Relaxed structures: NiCuAl

Films of NiCuAl with (100) faces were cut to different thicknesses. Each has the bulk's composition, and bare surfaces. Indices refer to the conventional cell of the ordered crystal (Imm2). The in-plane lattice was held at the bulk's, and all atoms relaxed.

The (100) surface of NiCuAl (Imm2), 4.1 Å film, relaxed in PBE (VASP):
9
Lattice="3.2715 0 0 0 8.1024 0 0 0 15.7387" pbc="T T F"
Al 1.636 6.76 6.482
Ni 1.636 1.328 6.608
Cu 1.636 4.073 6.551
Al 0 2.639 7.869
Ni 0 5.475 7.869
Cu 0 8.076 7.869
Ni 1.636 1.328 9.131
Cu 1.636 4.073 9.188
Al 1.636 6.76 9.256

The (100) surface of NiCuAl (Imm2), 5.5 Å film, relaxed in PBE (VASP):
12
Lattice="3.2715 0 0 0 8.1024 0 0 0 17.108" pbc="T T F"
Cu 1.636 4.102 6.52
Ni 1.636 1.248 6.615
Al 1.636 6.804 6.559
Al 0 2.623 7.721
Ni 0 5.487 7.803
Cu 0 8.094 7.952
Cu 1.636 4.043 9.156
Ni 1.636 1.436 9.305
Al 1.636 6.674 9.387
Al 0 2.752 10.549
Ni 0 5.299 10.493
Cu 0 0.051 10.588

The (100) surface of NiCuAl (Imm2), 6.8 Å film, relaxed in PBE (VASP):
15
Lattice="3.2715 0 0 0 8.1024 0 0 0 18.4774" pbc="T T F"
Cu 1.636 4.073 6.517
Al 1.636 6.801 6.474
Ni 1.636 1.298 6.623
Al 0 2.653 7.795
Ni 0 5.452 7.765
Cu 0 8.084 7.891
Ni 1.636 1.419 9.239
Cu 1.636 4.075 9.239
Al 1.636 6.656 9.239
Cu 0 8.084 10.586
Al 0 2.653 10.682
Ni 0 5.452 10.713
Ni 1.636 1.298 11.855
Cu 1.636 4.073 11.96
Al 1.636 6.801 12.003
